Relaxed structures: SrCu2O3

In SrCu2O3, one O atom in 18 (6-fold site) was replaced by H or Br. All runs used one cell of 36 atoms, in which the atoms and the lattice relaxed.

H substituting for O (6-fold site) in SrCu2O3 (Cmmm), 1 in 18, relaxed in r2SCAN:
{"group": "C2/m", "cell": {"a": 11.877, "b": 11.334, "c": 8.086, "beta": 119.27}, "sites": [["Cu", "4g", 0, 0.1661, 0], ["Cu", "4h", 0, 0.3457, 0.5], ["Cu", "8j", 0.1648, 0.3346, 0.9927], ["Cu", "8j", 0.1659, 0.1678, 0.4997], ["H", "2d", 0, 0.5, 0.5], ["O", "2a", 0, 0, 0], ["O", "4g", 0, 0.3312, 0], ["O", "4h", 0, 0.1739, 0.5], ["O", "4i", 0.1617, 0, 0.5008], ["O", "4i", 0.162, 0.5, 0.9862], ["O", "8j", 0.1628, 0.337, 0.4995], ["O", "8j", 0.1664, 0.1695, 0.0006], ["Sr", "4i", 0.0823, 0, 0.7464], ["Sr", "4i", 0.0907, 0.5, 0.2445], ["Sr", "4i", 0.2403, 0, 0.2444]]}

H substituting for O (6-fold site) in SrCu2O3 (Cmmm), 1 in 18, relaxed in PBEsol:
{"group": "C2/m", "cell": {"a": 11.832, "b": 11.276, "c": 8.044, "beta": 119.31}, "sites": [["Cu", "4g", 0, 0.166, 0], ["Cu", "4h", 0, 0.3467, 0.5], ["Cu", "8j", 0.1647, 0.3347, 0.9922], ["Cu", "8j", 0.166, 0.1677, 0.4994], ["H", "2d", 0, 0.5, 0.5], ["O", "2a", 0, 0, 0], ["O", "4g", 0, 0.3314, 0], ["O", "4h", 0, 0.1746, 0.5], ["O", "4i", 0.1608, 0, 0.5007], ["O", "4i", 0.1614, 0.5, 0.9854], ["O", "8j", 0.1628, 0.3373, 0.4995], ["O", "8j", 0.1664, 0.1692, 0.0005], ["Sr", "4i", 0.0823, 0, 0.7463], ["Sr", "4i", 0.0909, 0.5, 0.2443], ["Sr", "4i", 0.2402, 0, 0.2444]]}

H substituting for O (6-fold site) in SrCu2O3 (Cmmm), 1 in 18, relaxed in HISS:
{"group": "C2/m", "cell": {"a": 11.958, "b": 11.22, "c": 8.091, "beta": 119.41}, "sites": [["Cu", "4g", 0, 0.1661, 0], ["Cu", "4h", 0, 0.3448, 0.5], ["Cu", "8j", 0.1645, 0.1695, 0.5003], ["Cu", "8j", 0.1649, 0.3348, 0.9926], ["H", "2d", 0, 0.5, 0.5], ["O", "2a", 0, 0, 0], ["O", "4g", 0, 0.3312, 0], ["O", "4h", 0, 0.1677, 0.5], ["O", "4i", 0.161, 0.5, 0.9828], ["O", "4i", 0.1653, 0, 0.5023], ["O", "8j", 0.1565, 0.3389, 0.4992], ["O", "8j", 0.1667, 0.1696, 0.0016], ["Sr", "4i", 0.0815, 0, 0.7446], ["Sr", "4i", 0.0917, 0.5, 0.2453], ["Sr", "4i", 0.24, 0, 0.2458]]}

Br substituting for O (6-fold site) in SrCu2O3 (Cmmm), 1 in 18, relaxed in r2SCAN:
{"group": "C2/m", "cell": {"a": 11.964, "b": 11.677, "c": 8.229, "beta": 118.7}, "sites": [["Br", "2d", 0, 0.5, 0.5], ["Cu", "4g", 0, 0.1685, 0], ["Cu", "4h", 0, 0.3061, 0.5], ["Cu", "8j", 0.1662, 0.3349, 0.9944], ["Cu", "8j", 0.17, 0.1601, 0.4992], ["O", "2a", 0, 0, 0], ["O", "4g", 0, 0.3327, 0], ["O", "4h", 0, 0.146, 0.5], ["O", "4i", 0.17, 0.5, 0.9961], ["O", "4i", 0.1828, 0, 0.5002], ["O", "8j", 0.1644, 0.3203, 0.4997], ["O", "8j", 0.1646, 0.172, 0.9981], ["Sr", "4i", 0.0842, 0, 0.7524], ["Sr", "4i", 0.0925, 0.5, 0.2317], ["Sr", "4i", 0.2299, 0, 0.228]]}

Br substituting for O (6-fold site) in SrCu2O3 (Cmmm), 1 in 18, relaxed in PBEsol:
{"group": "C2/m", "cell": {"a": 11.914, "b": 11.61, "c": 8.189, "beta": 118.68}, "sites": [["Br", "2d", 0, 0.5, 0.5], ["Cu", "4g", 0, 0.1682, 0], ["Cu", "4h", 0, 0.3059, 0.5], ["Cu", "8j", 0.166, 0.3351, 0.994], ["Cu", "8j", 0.1696, 0.1599, 0.4991], ["O", "2a", 0, 0, 0], ["O", "4g", 0, 0.3329, 0], ["O", "4h", 0, 0.1444, 0.5], ["O", "4i", 0.1706, 0.5, 0.9966], ["O", "4i", 0.1854, 0, 0.501], ["O", "8j", 0.1642, 0.3205, 0.4998], ["O", "8j", 0.1646, 0.1719, 0.9983], ["Sr", "4i", 0.0848, 0, 0.7534], ["Sr", "4i", 0.0923, 0.5, 0.2317], ["Sr", "4i", 0.2301, 0, 0.2285]]}

Br substituting for O (6-fold site) in SrCu2O3 (Cmmm), 1 in 18, relaxed in HSE06:
{"group": "C2/m", "cell": {"a": 12.034, "b": 11.649, "c": 8.289, "beta": 118.73}, "sites": [["Br", "2d", 0, 0.5, 0.5], ["Cu", "4g", 0, 0.1691, 0], ["Cu", "4h", 0, 0.3054, 0.5], ["Cu", "8j", 0.1666, 0.3346, 0.996], ["Cu", "8j", 0.1699, 0.1596, 0.4989], ["O", "2a", 0, 0, 0], ["O", "4g", 0, 0.3341, 0], ["O", "4h", 0, 0.1437, 0.5], ["O", "4i", 0.1716, 0.5, 0.0003], ["O", "4i", 0.1852, 0, 0.4985], ["O", "8j", 0.1645, 0.1713, 0.9979], ["O", "8j", 0.1645, 0.3194, 0.4997], ["Sr", "4i", 0.0841, 0, 0.7535], ["Sr", "4i", 0.0917, 0.5, 0.2313], ["Sr", "4i", 0.2299, 0, 0.2255]]}

Br substituting for O (6-fold site) in SrCu2O3 (Cmmm), 1 in 18, relaxed in HISS:
{"group": "C2/m", "cell": {"a": 11.981, "b": 11.595, "c": 8.22, "beta": 118.81}, "sites": [["Br", "2d", 0, 0.5, 0.5], ["Cu", "4g", 0, 0.1689, 0], ["Cu", "4h", 0, 0.3064, 0.5], ["Cu", "8j", 0.1662, 0.3347, 0.995], ["Cu", "8j", 0.1692, 0.1603, 0.4992], ["O", "2a", 0, 0, 0], ["O", "4g", 0, 0.3336, 0], ["O", "4h", 0, 0.1452, 0.5], ["O", "4i", 0.1704, 0.5, 0.998], ["O", "4i", 0.1819, 0, 0.4996], ["O", "8j", 0.1648, 0.1714, 0.9981], ["O", "8j", 0.1666, 0.3208, 0.4996], ["Sr", "4i", 0.0845, 0, 0.7537], ["Sr", "4i", 0.092, 0.5, 0.2318], ["Sr", "4i", 0.2302, 0, 0.2271]]}
